Relaxed structures: TiOBr

In a sheet of TiOBr, every Ti atom was replaced by V, Mn or Co. Each began in the structure of TiOBr, and the atoms and the in-plane lattice relaxed within its symmetry.

A sheet of VOBr, spin-polarized, relaxed in r2SCAN (VASP):
6
Lattice="3.7732 0 0 0 3.4272 0 0 0 18.0612" pbc="T T F"
Br 0.943 2.57 6.281
V 0.943 0.857 8.132
O 2.83 0.857 8.701
O 0.943 2.57 9.36
V 2.83 2.57 9.929
Br 2.83 0.857 11.78

A sheet of MnOBr, spin-polarized, unstable to distortion according to a learned potential, relaxed in r2SCAN (VASP):
6
Lattice="3.8056 0 0 0 3.4022 0 0 0 18.0732" pbc="T T F"
Br 0.951 2.552 6.313
Mn 0.951 0.851 8.183
O 2.854 0.851 8.647
O 0.951 2.552 9.427
Mn 2.854 2.552 9.89
Br 2.854 0.851 11.76

A sheet of MnOBr, spin-polarized, unstable to distortion according to a learned potential, relaxed in PBEsol (VASP):
6
Lattice="3.786 0 0 0 3.3649 0 0 0 18.0732" pbc="T T F"
Br 0.947 2.524 6.34
Mn 0.947 0.841 8.187
O 2.84 0.841 8.652
O 0.947 2.524 9.422
Mn 2.84 2.524 9.887
Br 2.84 0.841 11.733

A sheet of VOBr, held on the lattice of TiOBr, spin-polarized, relaxed in r2SCAN (VASP):
6
Lattice="4.0235 0 0 0 3.3777 0 0 0 18.1557" pbc="T T F"
Br 1.006 2.533 6.388
V 1.006 0.844 8.261
O 3.018 0.844 8.687
O 1.006 2.533 9.469
V 3.018 2.533 9.894
Br 3.018 0.844 11.768
